Relaxed structures: TiSn2Se6

Sheets with different numbers of layers were taken from layered TiSn2Se6, stacked as in the bulk. Each sheet stands free in vacuum, and its atoms and in-plane lattice relaxed.

TiSn2Se6 (C2/m), relaxed in PBE+D3(BJ) (VASP):
{"group": "C2/m", "cell": {"a": 13.41, "b": 3.733, "c": 8.766, "beta": 101.06}, "sites": [["Se", "4i", 0.0358, 0.5, 0.314], ["Se", "4i", 0.1305, 0, 0.0396], ["Se", "4i", 0.1921, 0, 0.6188], ["Sn", "4i", 0.1648, 0.5, 0.8326], ["Ti", "2c", 0, 0, 0.5]]}

A sheet of TiSn2Se6 (C2/m), 1 layer, relaxed in PBE+D3(BJ) (VASP):
9
Lattice="10.0454 0.0083 0 -0.6785 3.6208 0 0 0 16.2275" pbc="T T F"
Se 5.231 0.98 6.546
Se 8.256 3.421 6.488
Se 1.901 2.23 6.576
Ti 3.206 0.601 8.114
Sn 9.702 1.818 8.098
Sn 6.077 3.013 8.129
Se 1.181 0.221 9.681
Se 7.523 1.41 9.74
Se 3.833 2.592 9.651

A sheet of TiSn2Se6 (C2/m), 2 layers, relaxed in PBE+D3(BJ) (VASP):
18
Lattice="10.0364 -0.0007 0 -0.6811 3.6349 0 0 0 22.0179" pbc="T T F"
Se 8.278 3.432 6.328
Se 5.181 0.971 6.468
Se 1.96 2.248 6.538
Sn -0.304 1.824 7.933
Sn 6.108 3.026 7.952
Ti 3.212 0.602 8.168
Se 1.137 0.213 9.594
Se 7.533 1.412 9.572
Se 3.882 2.609 9.597
Se 5.277 0.989 12.446
Se 1.637 2.188 12.424
Se 8.246 3.426 12.421
Ti 9.598 1.798 13.849
Sn 3.077 0.577 14.085
Sn 6.02 3.009 14.066
Se 0.814 0.152 15.48
Se 7.629 1.429 15.55
Se 3.851 2.603 15.69
